Computed properties of Sc2Hf2CuAg3 (I4mm)

Sc2Hf2CuAg3 was derived from ScTaCu2 (P4/mmm; itself made from CuZr by substitution) by replacing Ta by Hf, then replacing 75% of the Cu by Ag in an ordered pattern.

We optimised the atoms and lattice with plane-wave PBEsol in our DFT code, keeping the symmetry. We then ran LAK (VASP) on the result. For comparison we relaxed it with the machine-learned potential PET-OMat-S.

Computing times, on virtual CPUs of a shared Intel Xeon (Granite Rapids) server
Method | k-points | One run
PBEsol (our DFT code) | 8×8×8 | 3 min on 1 CPU
LAK (VASP) | 8×8×8 | not given
PET-OMat-S | n/a | under 1 s on 1 CPU
One run is the wall time to compute the 8-atom cell from scratch, at fixed geometry with those k-points, plus any analysis of its bands, orbitals and charges, which differs between methods.

The density of states is a broadened average over interpolated bands, and can be 20% or more from the value at the Fermi level itself. PBEsol: This metal's shear constants change too much with the k-mesh or smearing to give.

The crystal is tetragonal, I4mm (No. 107), with a = 4.599 Å, c = 13.990 Å. Its sites are Sc 4b (0, 1/2, 0.2540); Ag 2a (0, 0, 0.3712), 2a (0, 0, 0.1258), 2a (0, 0, 0.6261); Cu 2a (0, 0, 0.8786); Hf 4b (0, 1/2, 0.4952).

At 0 K, PET-OMat-S finds a vibration that is very soft or unstable. Its PBEsol energy of mixing from ScHfCu2 and ScHfAg2 in the P4/mmm structure is +15 meV/atom.

Property | PBEsol | PET-OMat-S | LAK
Formation energy (eV/atom) | −0.115 | −0.100 | n/a
Volume per atom (Å³) | 18.49 | 19.38 | n/a
Bulk modulus (GPa) | 107 | 92 | n/a
Density of states within 0.4 eV of E_F (states/eV per atom) | 1.05 | n/a | 0.92

It has no band gap in PBEsol, and the states at the Fermi level are mainly Hf d and Sc d.